Relaxed structures: SiN2

A uniaxial stress strained SiN2 along [110]. Positive strain is tensile. The atoms and the rest of the lattice relaxed, so that the only stress is the imposed one.

SiN2 (Pa-3), relaxed in r2SCAN+D3(BJ):
{"group": "Pa-3", "cell": {"a": 4.426}, "sites": [["N", "8c", 0.0958, 0.5958, 0.9042], ["Si", "4a", 0, 0, 0]]}

SiN2 (Pa-3), +0.5% uniaxial strain along [110], relaxed in r2SCAN:
{"group": "P2_1/c", "cell": {"a": 4.451, "b": 4.436, "c": 4.451, "beta": 90.29}, "sites": [["N", "4e", 0.0958, 0.0957, 0.5958], ["N", "4e", 0.4046, 0.5958, 0.5954], ["Si", "2a", 0, 0, 0], ["Si", "2d", 0.5, 0, 0.5]]}

SiN2 (Pa-3), +0.5% uniaxial strain along [110], relaxed in PBEsol:
{"group": "P2_1/c", "cell": {"a": 4.452, "b": 4.437, "c": 4.452, "beta": 90.3}, "sites": [["N", "4e", 0.0949, 0.0948, 0.595], ["N", "4e", 0.4054, 0.5949, 0.5945], ["Si", "2a", 0, 0, 0], ["Si", "2d", 0.5, 0, 0.5]]}

SiN2 (Pa-3), +0.5% uniaxial strain along [110], relaxed in r2SCAN+D3(BJ):
{"group": "P2_1/c", "cell": {"a": 4.437, "b": 4.423, "c": 4.437, "beta": 90.29}, "sites": [["N", "4e", 0.0959, 0.0958, 0.5959], ["N", "4e", 0.4045, 0.5959, 0.5955], ["Si", "2a", 0, 0, 0], ["Si", "2d", 0.5, 0, 0.5]]}

SiN2 (Pa-3), +1% uniaxial strain along [110], relaxed in r2SCAN:
{"group": "P2_1/c", "cell": {"a": 4.462, "b": 4.432, "c": 4.462, "beta": 90.58}, "sites": [["N", "4e", 0.0958, 0.0958, 0.596], ["N", "4e", 0.4048, 0.5959, 0.5951], ["Si", "2a", 0, 0, 0], ["Si", "2d", 0.5, 0, 0.5]]}

SiN2 (Pa-3), +1% uniaxial strain along [110], relaxed in PBEsol:
{"group": "P2_1/c", "cell": {"a": 4.463, "b": 4.434, "c": 4.462, "beta": 90.59}, "sites": [["N", "4e", 0.095, 0.0948, 0.5951], ["N", "4e", 0.4057, 0.595, 0.5942], ["Si", "2a", 0, 0, 0], ["Si", "2d", 0.5, 0, 0.5]]}

SiN2 (Pa-3), +1% uniaxial strain along [110], relaxed in r2SCAN+D3(BJ):
{"group": "P2_1/c", "cell": {"a": 4.448, "b": 4.419, "c": 4.448, "beta": 90.59}, "sites": [["N", "4e", 0.0959, 0.0958, 0.5961], ["N", "4e", 0.4047, 0.596, 0.5952], ["Si", "2a", 0, 0, 0], ["Si", "2d", 0.5, 0, 0.5]]}

SiN2 (Pa-3), +1.5% uniaxial strain along [110], relaxed in r2SCAN:
{"group": "P2_1/c", "cell": {"a": 4.473, "b": 4.428, "c": 4.473, "beta": 90.87}, "sites": [["N", "4e", 0.0958, 0.0958, 0.5961], ["N", "4e", 0.4051, 0.596, 0.5948], ["Si", "2a", 0, 0, 0], ["Si", "2d", 0.5, 0, 0.5]]}

SiN2 (Pa-3), +1.5% uniaxial strain along [110], relaxed in PBEsol:
{"group": "P2_1/c", "cell": {"a": 4.473, "b": 4.43, "c": 4.473, "beta": 90.89}, "sites": [["N", "4e", 0.095, 0.0949, 0.5953], ["N", "4e", 0.406, 0.595, 0.5939], ["Si", "2a", 0, 0, 0], ["Si", "2d", 0.5, 0, 0.5]]}

SiN2 (Pa-3), +1.5% uniaxial strain along [110], relaxed in r2SCAN+D3(BJ):
{"group": "P2_1/c", "cell": {"a": 4.459, "b": 4.415, "c": 4.459, "beta": 90.87}, "sites": [["N", "4e", 0.096, 0.0959, 0.5962], ["N", "4e", 0.405, 0.5961, 0.5949], ["Si", "2a", 0, 0, 0], ["Si", "2d", 0.5, 0, 0.5]]}

SiN2 (Pa-3), +1.5% uniaxial strain along [110], other dimensions held, relaxed in r2SCAN:
{"group": "P2_1/c", "cell": {"a": 4.473, "b": 4.44, "c": 4.473, "beta": 90.85}, "sites": [["N", "4e", 0.0958, 0.0957, 0.596], ["N", "4e", 0.4051, 0.5959, 0.5948], ["Si", "2a", 0, 0, 0], ["Si", "2d", 0.5, 0, 0.5]]}

SiN2 (Pa-3), +1.5% uniaxial strain along [110], other dimensions held, relaxed in PBEsol:
{"group": "P2_1/c", "cell": {"a": 4.475, "b": 4.441, "c": 4.475, "beta": 90.85}, "sites": [["N", "4e", 0.095, 0.0948, 0.5952], ["N", "4e", 0.406, 0.5949, 0.5939], ["Si", "2a", 0, 0, 0], ["Si", "2d", 0.5, 0, 0.5]]}

SiN2 (Pa-3), +1.5% uniaxial strain along [110], other dimensions held, relaxed in r2SCAN+D3(BJ):
{"group": "P2_1/c", "cell": {"a": 4.46, "b": 4.426, "c": 4.46, "beta": 90.85}, "sites": [["N", "4e", 0.096, 0.0958, 0.5962], ["N", "4e", 0.405, 0.596, 0.5949], ["Si", "2a", 0, 0, 0], ["Si", "2d", 0.5, 0, 0.5]]}
